Relaxed structures: Ga3AlAs2Sb2

The amount of Ge in Ga3AlAs2Sb2 was varied, by putting it in place of one As atom (next to 2 Al and 2 Ga) in cells of 32 and 16 atoms. In each cell the atoms and the lattice relaxed.

Ga3AlAs2Sb2 (Amm2), relaxed in r2SCAN (our DFT code):
{"group": "Amm2", "cell": {"a": 4.181, "b": 8.356, "c": 11.82}, "sites": [["Al", "2b", 0.5, 0, 0.5108], ["As", "2a", 0, 0, 0.1242], ["As", "2a", 0, 0, 0.6253], ["Ga", "2b", 0.5, 0, 0.0074], ["Ga", "4d", 0, 0.2496, 0.2415], ["Sb", "4e", 0.5, 0.2492, 0.3747]]}

Ga3AlAs2Sb2 (Amm2), relaxed in PBEsol (our DFT code):
{"group": "Amm2", "cell": {"a": 4.177, "b": 8.329, "c": 11.793}, "sites": [["Al", "2b", 0.5, 0, 0.5108], ["As", "2a", 0, 0, 0.1241], ["As", "2a", 0, 0, 0.6255], ["Ga", "2b", 0.5, 0, 0.0079], ["Ga", "4d", 0, 0.2495, 0.2414], ["Sb", "4e", 0.5, 0.2494, 0.3745]]}

Ga3AlAs2Sb2 (Amm2), relaxed in BEEF-vdW (VASP):
{"group": "Amm2", "cell": {"a": 4.259, "b": 8.508, "c": 12.045}, "sites": [["Al", "2b", 0.5, 0, 0.5103], ["As", "2a", 0, 0, 0.1243], ["As", "2a", 0, 0, 0.6242], ["Ga", "2b", 0.5, 0, 0.0076], ["Ga", "4d", 0, 0.2497, 0.2417], ["Sb", "4e", 0.5, 0.2488, 0.3751]]}

Ga3AlAs2Sb2 (Amm2), relaxed in r2SCAN+D3(BJ)-ATM (our DFT code):
{"group": "Amm2", "cell": {"a": 4.165, "b": 8.322, "c": 11.773}, "sites": [["Al", "2b", 0.5, 0, 0.5109], ["As", "2a", 0, 0, 0.1241], ["As", "2a", 0, 0, 0.6253], ["Ga", "2b", 0.5, 0, 0.0075], ["Ga", "4d", 0, 0.2495, 0.2414], ["Sb", "4e", 0.5, 0.2491, 0.3747]]}

Ga3AlAs2Sb2 (Amm2), relaxed in HSE06 (our DFT code):
{"group": "Amm2", "cell": {"a": 4.187, "b": 8.365, "c": 11.837}, "sites": [["Al", "2b", 0.5, 0, 0.5104], ["As", "2a", 0, 0, 0.1242], ["As", "2a", 0, 0, 0.6252], ["Ga", "2b", 0.5, 0, 0.0075], ["Ga", "4d", 0, 0.2496, 0.2416], ["Sb", "4e", 0.5, 0.2491, 0.3747]]}

Ga3AlAs2Sb2 (Amm2), relaxed in WC (SIESTA):
{"group": "Amm2", "cell": {"a": 4.208, "b": 8.398, "c": 11.881}, "sites": [["Al", "2b", 0.5, 0, 0.5105], ["As", "2a", 0, 0, 0.1242], ["As", "2a", 0, 0, 0.6251], ["Ga", "2b", 0.5, 0, 0.0076], ["Ga", "4d", 0, 0.2497, 0.2417], ["Sb", "4e", 0.5, 0.2493, 0.3746]]}

Ge substituting for As (next to 2 Al and 2 Ga) in Ga3AlAs2Sb2 (Amm2), 12.5% Ge, relaxed in r2SCAN (our DFT code):
{"group": "Cmm2", "cell": {"a": 8.357, "b": 16.722, "c": 11.83}, "sites": [["Al", "4c", 0.25, 0.25, 0.011], ["Al", "4d", 0.2499, 0, 0.5129], ["As", "2a", 0, 0, 0.1245], ["As", "2b", 0, 0.5, 0.1242], ["As", "2b", 0, 0.5, 0.6257], ["As", "4e", 0, 0.2491, 0.1255], ["As", "4e", 0, 0.2506, 0.6261], ["Ga", "4c", 0.25, 0.25, 0.5085], ["Ga", "4d", 0.2497, 0, 0.0061], ["Ga", "4e", 0, 0.1227, 0.7366], ["Ga", "4e", 0, 0.1245, 0.2426], ["Ga", "4e", 0, 0.3744, 0.2404], ["Ga", "4e", 0, 0.3756, 0.7415], ["Ge", "2a", 0, 0, 0.6237], ["Sb", "8f", 0.2485, 0.126, 0.8744], ["Sb", "8f", 0.2486, 0.3757, 0.3754]]}

Ge substituting for As (next to 2 Al and 2 Ga) in Ga3AlAs2Sb2 (Amm2), 12.5% Ge, relaxed in PBEsol (our DFT code):
{"group": "Cmm2", "cell": {"a": 8.34, "b": 16.678, "c": 11.792}, "sites": [["Al", "4c", 0.25, 0.25, 0.0111], ["Al", "4d", 0.25, 0.5, 0.513], ["As", "2a", 0, 0, 0.1244], ["As", "2b", 0, 0.5, 0.124], ["As", "2b", 0, 0.5, 0.626], ["As", "4e", 0, 0.249, 0.1259], ["As", "4e", 0, 0.2507, 0.626], ["Ga", "4c", 0.25, 0.25, 0.5085], ["Ga", "4d", 0.2497, 0, 0.0061], ["Ga", "4e", 0, 0.1229, 0.7365], ["Ga", "4e", 0, 0.1243, 0.2427], ["Ga", "4e", 0, 0.3744, 0.2402], ["Ga", "4e", 0, 0.3756, 0.7416], ["Ge", "2a", 0, 0, 0.624], ["Sb", "8f", 0.2483, 0.126, 0.8742], ["Sb", "8f", 0.2484, 0.3758, 0.3754]]}

Ge substituting for As (next to 2 Al and 2 Ga) in Ga3AlAs2Sb2 (Amm2), 12.5% Ge, relaxed in BEEF-vdW (VASP):
{"group": "Cmm2", "cell": {"a": 8.508, "b": 17.036, "c": 12.044}, "sites": [["Al", "4c", 0.25, 0.25, 0.0108], ["Al", "4d", 0.2493, 0.5, 0.5124], ["As", "2a", 0, 0, 0.1246], ["As", "2b", 0, 0.5, 0.124], ["As", "2b", 0, 0.5, 0.6249], ["As", "4e", 0, 0.249, 0.1247], ["As", "4e", 0, 0.2505, 0.6266], ["Ga", "4c", 0.25, 0.25, 0.5086], ["Ga", "4d", 0.2497, 0, 0.0056], ["Ga", "4e", 0, 0.1222, 0.7367], ["Ga", "4e", 0, 0.1244, 0.2432], ["Ga", "4e", 0, 0.3743, 0.2402], ["Ga", "4e", 0, 0.3757, 0.742], ["Ge", "2a", 0, 0, 0.6217], ["Sb", "8f", 0.2482, 0.1264, 0.8749], ["Sb", "8f", 0.2483, 0.376, 0.3759]]}

Ge substituting for As (next to 2 Al and 2 Ga) in Ga3AlAs2Sb2 (Amm2), 12.5% Ge, relaxed in r2SCAN+D3(BJ)-ATM (our DFT code):
{"group": "Cmm2", "cell": {"a": 8.324, "b": 16.654, "c": 11.782}, "sites": [["Al", "4c", 0.25, 0.25, 0.0111], ["Al", "4d", 0.2499, 0, 0.5131], ["As", "2a", 0, 0, 0.1245], ["As", "2b", 0, 0.5, 0.1241], ["As", "2b", 0, 0.5, 0.6258], ["As", "4e", 0, 0.2491, 0.1256], ["As", "4e", 0, 0.2507, 0.626], ["Ga", "4c", 0.25, 0.25, 0.5085], ["Ga", "4d", 0.2497, 0, 0.0061], ["Ga", "4e", 0, 0.1228, 0.7366], ["Ga", "4e", 0, 0.1244, 0.2425], ["Ga", "4e", 0, 0.3745, 0.2403], ["Ga", "4e", 0, 0.3756, 0.7415], ["Ge", "2a", 0, 0, 0.6239], ["Sb", "8f", 0.2485, 0.126, 0.8744], ["Sb", "8f", 0.2486, 0.3758, 0.3754]]}

Ge substituting for As (next to 2 Al and 2 Ga) in Ga3AlAs2Sb2 (Amm2), 12.5% Ge, relaxed in HSE06 (our DFT code):
{"group": "Cmm2", "cell": {"a": 8.361, "b": 16.669, "c": 11.916}, "sites": [["Al", "4c", 0.25, 0.25, 0.0115], ["Al", "4d", 0.2494, 0, 0.512], ["As", "2a", 0, 0, 0.1245], ["As", "2b", 0, 0.5, 0.1243], ["As", "2b", 0, 0.5, 0.6245], ["As", "4e", 0, 0.2489, 0.1251], ["As", "4e", 0, 0.2503, 0.6258], ["Ga", "4c", 0.25, 0.25, 0.5089], ["Ga", "4d", 0.2499, 0.5, 0.0073], ["Ga", "4e", 0, 0.1222, 0.7383], ["Ga", "4e", 0, 0.1244, 0.2428], ["Ga", "4e", 0, 0.3742, 0.2402], ["Ga", "4e", 0, 0.3756, 0.7418], ["Ge", "2a", 0, 0, 0.6227], ["Sb", "8f", 0.2482, 0.3756, 0.3744], ["Sb", "8f", 0.2487, 0.1261, 0.8747]]}

Ge substituting for As (next to 2 Al and 2 Ga) in Ga3AlAs2Sb2 (Amm2), 12.5% Ge, relaxed in WC (SIESTA):
{"group": "Cmm2", "cell": {"a": 8.405, "b": 16.815, "c": 11.879}, "sites": [["Al", "4c", 0.25, 0.25, 0.0106], ["Al", "4d", 0.2499, 0.5, 0.5127], ["As", "2a", 0, 0, 0.1245], ["As", "2b", 0, 0.5, 0.1242], ["As", "2b", 0, 0.5, 0.6256], ["As", "4e", 0, 0.249, 0.1255], ["As", "4e", 0, 0.2507, 0.6262], ["Ga", "4c", 0.25, 0.25, 0.5083], ["Ga", "4d", 0.2498, 0, 0.0059], ["Ga", "4e", 0, 0.1226, 0.7367], ["Ga", "4e", 0, 0.1244, 0.243], ["Ga", "4e", 0, 0.3743, 0.2405], ["Ga", "4e", 0, 0.3757, 0.742], ["Ge", "2a", 0, 0, 0.6234], ["Sb", "8f", 0.2482, 0.126, 0.8744], ["Sb", "8f", 0.2485, 0.3758, 0.3756]]}

Ge substituting for As (next to 2 Al and 2 Ga) in Ga3AlAs2Sb2 (Amm2), 25% Ge, relaxed in r2SCAN (our DFT code):
16
Lattice="0 8.3478 0 4.1811 4.1739 -5.9249 -4.1811 -4.1739 -5.9249" pbc="T T T"
As 0 0 -10.372
As 0 4.174 -10.344
Ga 0 2.081 -8.966
Ga 0 6.267 -8.966
Sb -2.119 -2.067 -7.411
Sb -2.119 2.067 -7.411
Sb 2.119 6.28 -7.411
Sb 2.119 10.415 -7.411
Al -2.1 0 -5.766
Ga -2.083 4.174 -5.835
Ga 2.083 4.174 -5.835
Al 2.1 8.348 -5.766
Ge 0 0 -4.475
As 0 4.174 -4.43
Ga 0 2.039 -3.125
Ga 0 6.309 -3.125

Ge substituting for As (next to 2 Al and 2 Ga) in Ga3AlAs2Sb2 (Amm2), 25% Ge, relaxed in PBEsol (our DFT code):
16
Lattice="0.0001 8.3248 0 4.1714 4.1624 -5.9076 -4.1714 -4.1624 -5.9076" pbc="T T T"
As 0 0 -10.343
As 0 4.162 -10.302
Ga 0 2.07 -8.935
Ga 0 6.254 -8.935
Sb -2.119 -2.06 -7.39
Sb -2.119 2.06 -7.39
Sb 2.119 6.265 -7.39
Sb 2.119 10.385 -7.39
Ga -2.078 4.162 -5.819
Ga 2.078 4.162 -5.819
Al -2.1 0 -5.748
Al 2.1 8.325 -5.748
Ge 0 0 -4.467
As 0 4.162 -4.418
Ga 0 2.033 -3.121
Ga 0 6.291 -3.121

Ge substituting for As (next to 2 Al and 2 Ga) in Ga3AlAs2Sb2 (Amm2), 25% Ge, relaxed in BEEF-vdW (VASP):
16
Lattice="0 8.5067 0 4.2568 4.2533 -6.0341 -4.2568 -4.2533 -6.0341" pbc="T T T"
As 0 0 -10.558
As 0 4.253 -10.54
Ga 0 2.119 -9.121
Ga 0 6.388 -9.121
Sb -2.164 -2.102 -7.541
Sb -2.164 2.102 -7.541
Sb 2.164 6.404 -7.541
Sb 2.164 10.609 -7.541
Al -2.148 0 -5.88
Ga -2.118 4.253 -5.94
Ga 2.118 4.253 -5.94
Al 2.148 8.507 -5.88
Ge 0 0 -4.593
As 0 4.253 -4.502
Ga 0 2.064 -3.188
Ga 0 6.443 -3.188

Ge substituting for As (next to 2 Al and 2 Ga) in Ga3AlAs2Sb2 (Amm2), 25% Ge, relaxed in r2SCAN+D3(BJ)-ATM (our DFT code):
16
Lattice="0 8.3143 0 4.1652 4.1571 -5.9015 -4.1652 -4.1571 -5.9015" pbc="T T T"
As 0 0 -10.331
As 0 4.157 -10.3
Ga 0 2.071 -8.93
Ga 0 6.243 -8.93
Sb -2.112 -2.059 -7.382
Sb -2.112 2.059 -7.382
Sb 2.112 6.256 -7.382
Sb 2.112 10.373 -7.382
Ga -2.075 4.157 -5.811
Ga 2.075 4.157 -5.811
Al -2.093 0 -5.742
Al 2.093 8.314 -5.742
Ge 0 0 -4.459
As 0 4.157 -4.414
Ga 0 2.031 -3.114
Ga 0 6.283 -3.114

Ge substituting for As (next to 2 Al and 2 Ga) in Ga3AlAs2Sb2 (Amm2), 25% Ge, relaxed in WC (SIESTA):
16
Lattice="0 8.3945 0 4.204 4.1972 -5.9513 -4.204 -4.1972 -5.9513" pbc="T T T"
As 0 0 -10.418
As 0 4.197 -10.383
Ga 0 2.089 -8.997
Ga 0 6.305 -8.997
Sb -2.135 -2.076 -7.443
Sb -2.135 2.076 -7.443
Sb 2.135 6.318 -7.443
Sb 2.135 10.471 -7.443
Ga -2.093 4.197 -5.864
Ga 2.093 4.197 -5.864
Al -2.116 0 -5.795
Al 2.116 8.394 -5.795
Ge 0 0 -4.506
As 0 4.197 -4.449
Ga 0 2.046 -3.142
Ga 0 6.348 -3.142
